Computed properties of Li3SbS3 (R3c)

Li3SbS3 was built from Ag3SbS3 (R3c) by replacing Ag by Li.

The geometry is from PBEsol (VASP, 520 eV cutoff) under symmetry constraints. Single-point runs followed with the hybrid HSE06@PBE (GPAW) and r2SCAN+D4 (VASP). Values from the machine-learned potential PET-OMAD-S follow a separate relaxation.

Computing times, on virtual CPUs of a shared server
Method | k-points | One run
PBEsol (VASP) | 4×4×4 | not given
r2SCAN+D4 (VASP) | 4×4×4 | not given
HSE06@PBE (GPAW) | 2×2×2 | 84 s on 2 CPUs
PET-OMAD-S | n/a | under 1 s on 1 CPU
One run is the wall time to compute the 14-atom cell from scratch, at fixed geometry with those k-points, plus any analysis of its bands, orbitals and charges, which differs between methods.

An atom moved by 1.0 Å as the cell relaxed, so its bonds may not be those that it was built with. The HSE06@PBE k-mesh misses a band edge, which was reached by a step of 0.12 eV along the PBEsol bands. The formation energy's elemental references include the S8 molecule.

{"space_group": "R3c (No. 161, hexagonal axes)", "abc_angstrom": [10.562, 10.562, 8.297], "angles": [90, 90, 120], "sites": [["S", "18b", 0.1106, 0.2385, 0.0913], ["Li", "18b", 0.009, 0.398, 0.0154], ["Sb", "6a", 0, 0, 0.4541]]}

Li has 4 S at 2.39 to 2.50 Å; Sb has 3 S at 2.46 Å.

Property | Method and value
Band gap (eV) | PBEsol gives 2.38, HSE06@PBE gives 3.27, r2SCAN+D4 gives 2.83
Formation energy (eV/atom) | PBEsol gives −0.962, PET-OMAD-S gives −0.965
Volume per atom (Å³) | PBEsol gives 19.08, PET-OMAD-S gives 19.12
Harmonic-mean electron mass (m_e) | PBEsol gives 0.529
Harmonic-mean hole mass (m_e) | PBEsol gives 1.41

In PBEsol the gap is indirect; the valence edge is mainly S p.

A sample of this composition has been made, with a cell that fits Pna21 (Huber et al., 2012).

At 0 K, PET-OMAD-S finds it unstable, with imaginary vibration at the zone centre (down to 41i cm⁻¹).